Crystal record: Mg5Pd4Fe (P4/mmm)

This crystal was built from Mg5Pd4Ni (P4/mmm) by replacing Ni by Fe.

How was it computed?
r2SCAN: meta-GGA DFT (VASP), gave the structure
HSE06: hybrid DFT (VASP), at the r2SCAN geometry

Computing times, on virtual CPUs of a shared Intel Xeon server
Method | k-points | One run
r2SCAN (VASP) | 11×11×2 | 7.3 min on 8 CPUs
r2SCAN+SOC (VASP) | 11×11×2 | 17 min on 16 CPUs
rMGGAC (VASP) | 11×11×2 | 7.5 min on 12 CPUs
HSE06 (VASP) | 10×10×2 | 92 min on 16 CPUs
One run is the wall time to compute the 10-atom cell from scratch, at fixed geometry with those k-points, plus any analysis of its bands, orbitals and charges, which differs between methods. HSE06 (VASP) takes its exact exchange from every second k-point along each axis.

A machine-learned potential finds that this structure, once disturbed, distorts and gains at least 15 meV per atom. r2SCAN tends to overstate a metal's moments. HSE06 tends to make a metal's bands too wide and its moments too large, so a GGA is often nearer to measurement. The density of states is a broadened average over interpolated bands, and can be 20% or more from the value at the Fermi level itself. The spins were started parallel, and another order may lie lower.

Where are the atoms?
The crystal is tetragonal (P4/mmm). Its primitive cell in JSON:
{"lattice_angstrom": [[3.0326, 0.0, 0.0], [0.0, 3.0326, 0.0], [0.0, 0.0, 17.0772]], "species": ["Mg", "Mg", "Mg", "Mg", "Mg", "Fe", "Pd", "Pd", "Pd", "Pd"], "fractional": [[0.0, 0.0, 0.0], [0.0, 0.0, 0.198], [0.0, 0.0, 0.802], [0.0, 0.0, 0.3945], [0.0, 0.0, 0.6055], [0.5, 0.5, 0.5], [0.5, 0.5, 0.0992], [0.5, 0.5, 0.9008], [0.5, 0.5, 0.2962], [0.5, 0.5, 0.7038]]}

What does the calculation predict?
Method | Formation energy (eV/atom) | Spin moment per atom (μB) | Volume per atom (Å³) | Density of states at E_F (states/eV per atom)
r2SCAN | −0.509 | 0.27 | 15.71 | 0.37
HSE06 | n/a | 0.29 | n/a | 0.26

It has no band gap in r2SCAN, and the states at the Fermi level are mainly Fe d and Pd d. It has none in HSE06 either. With 14×14×3 k-points in place of 11×11×2, r2SCAN gives a density of states at E_F of 0.40 states/eV per atom. The force field EAM has no result, as it relaxes the crystal to another structure.

What is known of its stability?
At 0 K, the machine-learned potential MACE-MPA-0 finds it unstable, with imaginary vibration in a supercell of 40 atoms (down to 95i cm⁻¹).